Tetragonal CuNiGaAl from first principles

This crystal was modelled from PdNiGaAl (P4mm) by replacing Pd by Cu.

We optimised the atoms and lattice with plane-wave r2SCAN in our DFT code, keeping the symmetry. For comparison we relaxed it with the hybrid HSE06 (our DFT code).

Computing times, on virtual CPUs of a shared AMD EPYC server
Method | k-points | One run
r2SCAN (our DFT code) | 13×13×7 | 46 s on 1 CPU
SCAN (VASP) | 13×13×7 | not given
MS0 (VASP) | 13×13×7 | not given
HSE06 (our DFT code) | 11×11×6 | 43 s on 4 CPUs
One run is the wall time to compute the 4-atom cell from scratch, at fixed geometry with those k-points, plus any analysis of its bands, orbitals and charges, which differs between methods.

The properties listed below are for a state with no moment on Ni. The plasma energy is the unscreened one, from the bands' slopes on the Fermi surface, which was sampled on a fine grid of its own, and not on the k-mesh. It is not the plasmon's energy, which is shifted by transitions between bands. Among metals that have been measured, Drude fits to optical data mostly come within 10% of such values for simple and noble metals. They are up to about 40% lower for transition metals and their compounds, and lower still for strongly correlated ones. The mean over directions is a root mean square. The resistivity is only the part that phonons cause in a perfect, ordered crystal, by the Boltzmann equation with harmonic phonons and no thermal expansion. In tests, half of 74 compounds measured 1.1 to 2 times r2SCAN's value, or 1.2 to 2.1 times PBEsol's, in part from their defects. A quarter measured more, carbides often several times as much, and a few about a third less than was computed. The mean over directions is the inverse of the mean conductivity, and is near a polycrystal's value. HSE06 tends to make a metal's bands too wide and its moments too large, so a GGA is often nearer to measurement.

Method | Formation energy (eV/atom) | Volume per atom (Å³) | Resistivity from phonons at 300 K (mean over directions), in μΩ cm | Drude plasma energy (mean over directions), in eV
r2SCAN | −0.331 | 12.37 | 7.41 | 6.90
HSE06 | −0.378 | 12.57 | n/a | n/a

It has no band gap in r2SCAN. It has none in HSE06 either.

At 0 K, r2SCAN finds no imaginary vibration in a supercell of 128 atoms.

The crystal is tetragonal (P4mm). Its primitive cell in JSON:
{"lattice_angstrom": [[2.9067, 0.0, 0.0], [0.0, 2.9067, 0.0], [0.0, 0.0, 5.8565]], "species": ["Al", "Ni", "Ga", "Cu"], "fractional": [[0.5, 0.5, 0.2354], [0.0, 0.0, 0.0024], [0.5, 0.5, 0.7588], [0.0, 0.0, 0.495]]}